Relaxed structures: Cs2NbOCl5

In Cs2NbOCl5, one Cl atom in 20 (site 1 of 2) was replaced by Se or Br. All runs used one cell of 36 atoms, in which the atoms and the lattice relaxed.

Cs2NbOCl5 (I4mm), relaxed in HSE06:
{"group": "I4mm", "cell": {"a": 7.251, "c": 10.949}, "sites": [["Cl", "2a", 0, 0, 0.4738], ["Cl", "8c", 0.2347, 0.2347, 0.2517], ["Cs", "4b", 0, 0.5, 0.4998], ["Nb", "2a", 0, 0, 0.2315], ["O", "2a", 0, 0, 0.0761]]}

Cs2NbOCl5 (I4mm), relaxed in r2SCAN+rVV10:
{"group": "I4mm", "cell": {"a": 7.01, "c": 10.569}, "sites": [["Cl", "2a", 0, 0, 0.4812], ["Cl", "8c", 0.2431, 0.2431, 0.2518], ["Cs", "4b", 0, 0.5, 0.0005], ["Nb", "2a", 0, 0, 0.2305], ["O", "2a", 0, 0, 0.0676]]}

Se substituting for Cl (site 1 of 2) in Cs2NbOCl5 (I4mm), 1 in 20, spin-polarized, relaxed in HSE06:
36
Lattice="7.4145 -7.4145 0 -7.2546 -7.2546 -0.0808 -0.1407 7.2739 -10.8763" pbc="T T T"
O 0.352 -7.064 -10.085
O 0.065 0.063 -10.118
Nb 0.042 -7.374 -8.425
Nb -0.033 -0.035 -8.423
Cl -1.74 -5.718 -8.327
Cl 5.605 -1.811 -8.337
Cl -5.716 -1.742 -8.327
Cl -1.738 -1.739 -8.317
Cl 1.644 -1.762 -8.197
Cl -1.76 1.643 -8.197
Cl 1.661 1.659 -8.08
Cl 1.7 -5.716 -7.754
Cl -0.087 -0.089 -5.761
Se 0.046 -7.37 -5.656
Cs -0.176 -3.628 -5.463
Cs -3.626 -0.177 -5.463
Cs 3.537 -0.107 -5.482
Cs -0.105 3.536 -5.482
O 3.844 -3.572 -4.679
O -3.5 -3.501 -4.618
Nb 3.735 -3.681 -2.985
Cl 2.029 -5.387 -2.908
Cl -5.332 -5.333 -2.896
Nb -3.623 -3.625 -2.921
Cl 5.407 -5.425 -2.77
Cl 1.992 -2.009 -2.77
Cl 2.062 -9.367 -2.711
Cl -1.832 -9.249 -2.698
Cl -1.951 -5.354 -2.711
Cl -1.929 -1.931 -2.54
Cl 3.645 -3.771 -0.337
Cl -3.728 -3.73 -0.289
Cs 0.085 -11.156 -0.078
Cs 3.605 -7.363 -0.071
Cs -3.74 -7.331 -0.078
Cs 0.053 -3.811 -0.071

Se substituting for Cl (site 1 of 2) in Cs2NbOCl5 (I4mm), 1 in 20, spin-polarized, relaxed in PBEsol:
36
Lattice="7.1991 -7.1991 0 -7.0514 -7.0514 -0.0976 -0.1473 7.0518 -10.5441" pbc="T T T"
Cs -0.074 -3.793 -10.606
Cs -3.791 -0.075 -10.606
O 0.057 0.056 -9.895
O 0.446 -6.755 -9.779
Nb -0.005 -7.206 -8.154
Nb -0.047 -0.049 -8.174
Cl -1.803 -5.573 -8.103
Cl -5.572 -1.805 -8.103
Cl 5.364 -1.836 -8.147
Cl -1.748 -1.749 -8.055
Cl 1.613 -1.782 -7.949
Cl -1.78 1.611 -7.949
Cl 1.641 1.639 -7.852
Cl 1.662 -5.539 -7.39
Se 0.102 -7.099 -5.491
Cl -0.068 -0.069 -5.542
Cs -0.211 -3.505 -5.29
Cs -3.503 -0.213 -5.29
Cs 3.456 -0.135 -5.326
Cs -0.134 3.455 -5.326
O -3.404 -3.405 -4.571
O 3.782 -3.418 -4.617
Nb 3.642 -3.559 -2.902
Nb -3.544 -3.546 -2.852
Cl 1.941 -5.26 -2.845
Cl -5.241 -5.243 -2.817
Cl 1.929 -9.076 -2.653
Cl -1.875 -5.272 -2.653
Cl 5.293 -5.309 -2.684
Cl 1.891 -1.908 -2.684
Cl -1.725 -8.926 -2.627
Cl -1.85 -1.852 -2.476
Cl 3.557 -3.643 -0.285
Cl -3.617 -3.619 -0.247
Cs 3.458 -7.154 -0.093
Cs 0.046 -3.743 -0.093

Se substituting for Cl (site 1 of 2) in Cs2NbOCl5 (I4mm), 1 in 20, spin-polarized, relaxed in r2SCAN:
36
Lattice="7.2878 -7.2878 0 -7.125 -7.125 -0.0555 -0.123 7.1649 -10.716" pbc="T T T"
Cs -0.018 -3.76 -10.745
Cs -3.759 -0.019 -10.745
O 0.292 -6.998 -9.97
O 0.023 0.022 -10.018
Nb 0.033 -7.256 -8.276
Nb -0.029 -0.031 -8.303
Cl -1.737 -5.572 -8.173
Cl -5.57 -1.738 -8.173
Cl 1.661 -1.755 -8.072
Cl 5.464 -1.825 -8.124
Cl -1.738 -1.739 -8.129
Cl -1.753 1.66 -8.072
Cl 1.675 1.673 -8.03
Cl 1.72 -5.57 -7.707
Cl -0.035 -0.037 -5.632
Se 0.095 -7.195 -5.511
Cs -0.123 -3.536 -5.367
Cs -3.534 -0.124 -5.367
Cs 3.506 -0.047 -5.386
Cs -0.045 3.505 -5.386
O 3.735 -3.555 -4.66
O -3.508 -3.51 -4.589
Nb -3.574 -3.576 -2.87
Nb 3.67 -3.619 -2.945
Cl 1.961 -5.328 -2.797
Cl 1.992 -9.173 -2.659
Cl -1.753 -9.043 -2.71
Cl 5.356 -5.359 -2.725
Cl -5.284 -5.286 -2.746
Cl -1.884 -5.297 -2.659
Cl 1.93 -1.933 -2.725
Cl -1.865 -1.867 -2.579
Cl 3.631 -3.658 -0.289
Cl -3.608 -3.61 -0.224
Cs 3.593 -7.23 -0.06
Cs 0.059 -3.697 -0.06

Se substituting for Cl (site 1 of 2) in Cs2NbOCl5 (I4mm), 1 in 20, spin-polarized, relaxed in r2SCAN+rVV10:
36
Lattice="7.1502 -7.1502 0 -6.972 -6.972 -0.0338 -0.1142 7.0361 -10.5224" pbc="T T T"
Cs 0.008 -3.624 -10.541
Cs -3.622 0.007 -10.541
O -0.005 -0.006 -9.878
O 0.183 -6.969 -9.838
Nb -0.022 -0.023 -8.16
Nb 0.048 -7.103 -8.113
Cl -1.688 -5.39 -7.988
Cl -5.389 -1.689 -7.988
Cl 5.332 -1.82 -7.862
Cl -1.725 -1.726 -7.941
Cl 1.677 -1.733 -7.919
Cl -1.732 1.675 -7.919
Cl 1.681 1.679 -7.92
Cl 1.74 -5.412 -7.666
Cl -0.012 -0.014 -5.494
Se 0.106 -7.046 -5.339
Cs -0.071 -3.46 -5.268
Cs -3.459 -0.073 -5.268
Cs 3.45 0.005 -5.282
Cs 0.006 3.448 -5.282
O 3.602 -3.55 -4.62
O -3.47 -3.471 -4.532
Nb 3.586 -3.566 -2.902
Nb -3.495 -3.496 -2.808
Cl -1.683 -8.834 -2.697
Cl 1.886 -5.266 -2.68
Cl 5.287 -5.284 -2.674
Cl 1.868 -1.865 -2.674
Cl 1.948 -8.951 -2.588
Cl -5.201 -5.203 -2.627
Cl -1.799 -5.203 -2.588
Cl -1.787 -1.788 -2.565
Cl 3.584 -3.567 -0.25
Cl -3.502 -3.503 -0.166
Cs 3.601 -7.089 -0.037
Cs 0.063 -3.551 -0.037

Br substituting for Cl (site 1 of 2) in Cs2NbOCl5 (I4mm), 1 in 20, relaxed in HSE06:
{"group": "I4mm", "cell": {"a": 10.303, "c": 21.937}, "sites": [["Br", "2a", 0, 0, 0.7568], ["Cl", "2a", 0, 0, 0.2634], ["Cl", "4b", 0, 0.5, 0.0128], ["Cl", "8d", 0, 0.233, 0.8758], ["Cl", "8d", 0, 0.2336, 0.3744], ["Cl", "8d", 0, 0.2661, 0.1238], ["Cl", "8d", 0, 0.2667, 0.6234], ["Cs", "8c", 0.2471, 0.2471, 0.2498], ["Cs", "8c", 0.2494, 0.2494, 0.5007], ["Nb", "2a", 0, 0, 0.3846], ["Nb", "2a", 0, 0, 0.8868], ["Nb", "4b", 0, 0.5, 0.1337], ["O", "2a", 0, 0, 0.4622], ["O", "2a", 0, 0, 0.9643], ["O", "4b", 0, 0.5, 0.2113]]}

Br substituting for Cl (site 1 of 2) in Cs2NbOCl5 (I4mm), 1 in 20, relaxed in PBEsol:
{"group": "I4mm", "cell": {"a": 9.988, "c": 21.339}, "sites": [["Br", "2a", 0, 0, 0.7545], ["Cl", "2a", 0, 0, 0.2614], ["Cl", "4b", 0, 0.5, 0.0107], ["Cl", "8d", 0, 0.2396, 0.8751], ["Cl", "8d", 0, 0.24, 0.3743], ["Cl", "8d", 0, 0.2596, 0.1236], ["Cl", "8d", 0, 0.2602, 0.6233], ["Cs", "8c", 0.2469, 0.2469, 0.2497], ["Cs", "8c", 0.2496, 0.2496, 0.5004], ["Nb", "2a", 0, 0, 0.385], ["Nb", "2a", 0, 0, 0.8865], ["Nb", "4b", 0, 0.5, 0.1339], ["O", "2a", 0, 0, 0.4659], ["O", "2a", 0, 0, 0.9673], ["O", "4b", 0, 0.5, 0.2148]]}

Br substituting for Cl (site 1 of 2) in Cs2NbOCl5 (I4mm), 1 in 20, relaxed in r2SCAN:
{"group": "I4mm", "cell": {"a": 10.14, "c": 21.585}, "sites": [["Br", "2a", 0, 0, 0.7547], ["Cl", "2a", 0, 0, 0.2617], ["Cl", "4b", 0, 0.5, 0.0108], ["Cl", "8d", 0, 0.2377, 0.8756], ["Cl", "8d", 0, 0.2381, 0.3748], ["Cl", "8d", 0, 0.2615, 0.1239], ["Cl", "8d", 0, 0.2622, 0.6235], ["Cs", "8c", 0.2469, 0.2469, 0.2494], ["Cs", "8c", 0.2496, 0.2496, 0.5002], ["Nb", "2a", 0, 0, 0.3851], ["Nb", "2a", 0, 0, 0.8866], ["Nb", "4b", 0, 0.5, 0.1339], ["O", "2a", 0, 0, 0.4647], ["O", "2a", 0, 0, 0.9661], ["O", "4b", 0, 0.5, 0.2135]]}

Br substituting for Cl (site 1 of 2) in Cs2NbOCl5 (I4mm), 1 in 20, relaxed in r2SCAN+rVV10:
{"group": "I4mm", "cell": {"a": 9.951, "c": 21.16}, "sites": [["Br", "2a", 0, 0, 0.753], ["Cl", "2a", 0, 0, 0.26], ["Cl", "4b", 0, 0.5, 0.009], ["Cl", "8d", 0, 0.2418, 0.8752], ["Cl", "8d", 0, 0.2421, 0.3747], ["Cl", "8d", 0, 0.2575, 0.1238], ["Cl", "8d", 0, 0.2582, 0.6233], ["Cs", "8c", 0.2469, 0.2469, 0.2497], ["Cs", "8c", 0.2498, 0.2498, 0.5002], ["Nb", "2a", 0, 0, 0.3855], ["Nb", "2a", 0, 0, 0.8866], ["Nb", "4b", 0, 0.5, 0.1342], ["O", "2a", 0, 0, 0.4668], ["O", "2a", 0, 0, 0.9679], ["O", "4b", 0, 0.5, 0.2156]]}
